MgZnPb (P63/mmc)

This crystal was derived from CaZnGe (P63/mmc) by replacing Ca by Mg, then replacing Ge by Pb.

Method
r2SCAN: meta-GGA DFT (our DFT code), gave the structure
HSE06: hybrid DFT (our DFT code), relaxed for itself
PBEsol: plane-wave DFT (our DFT code), relaxed for itself
PET-OMat-S: machine-learned potential, relaxed for itself

Computing times, on virtual CPUs of a shared AMD EPYC server
Method | k-points | One run
r2SCAN (our DFT code) | 11×11×6 | 54 s on 1 CPU
r2SCAN (VASP) | 11×11×6 | not given
PBEsol (our DFT code) | 11×11×6 | 30 s on 1 CPU
r2SCAN+SOC (our DFT code) | 11×11×6 | 50 s on 2 CPUs
HSEsol (our DFT code) | 9×9×5 | 41 s on 6 CPUs
HSE06 (our DFT code) | 9×9×5 | 42 s on 6 CPUs
PET-OMat-S | n/a | under 1 s on 1 CPU
One run is the wall time to compute the 6-atom cell from scratch, at fixed geometry with those k-points, plus any analysis of its bands, orbitals and charges, which differs between methods.

The cell's proportions changed by 39% as it relaxed. A machine-learned potential finds that this structure, once disturbed, distorts and gains at least 20 meV per atom. HSE06 tends to make a metal's bands too wide and its moments too large, so a GGA is often nearer to measurement. The density of states is a broadened average over interpolated bands, and can be 20% or more from the value at the Fermi level itself.

Structure
The crystal is hexagonal (P63/mmc). Its primitive cell in POSCAR format:
MgZnPb
1.0
4.9574 0 0
-2.4787 4.2932 0
0 0 6.2257
Mg Zn Pb
2 2 2
Direct
0 0 0
0 0 0.5
0.3333 0.6667 0.25
0.6667 0.3333 0.75
0.3333 0.6667 0.75
0.6667 0.3333 0.25

Stability
At 0 K, PBEsol finds almost no stiffness against one strain, though the hybrid HSEsol in our DFT code finds no imaginary vibration at the zone centre. In r2SCAN it is unstable against its elements.

Properties
Formation energy (eV/atom): r2SCAN gives 0.075, HSE06 gives 0.053, PBEsol gives 0.058, PET-OMat-S gives 0.052
Volume per atom (Å³): r2SCAN gives 22.08, HSE06 gives 22.62, PBEsol gives 21.82, PET-OMat-S gives 23.01
Density of states at E_F (states/eV per atom): r2SCAN gives 0.36, HSE06 gives 0.42, PBEsol gives 0.39
Highest phonon at Γ (cm⁻¹): HSE06 gives 230, PBEsol gives 249, PET-OMat-S gives 237

It has no band gap in r2SCAN. It has none in HSEsol or HSE06 either. TM in the program VASP has no result, as it relaxes the parent to another structure.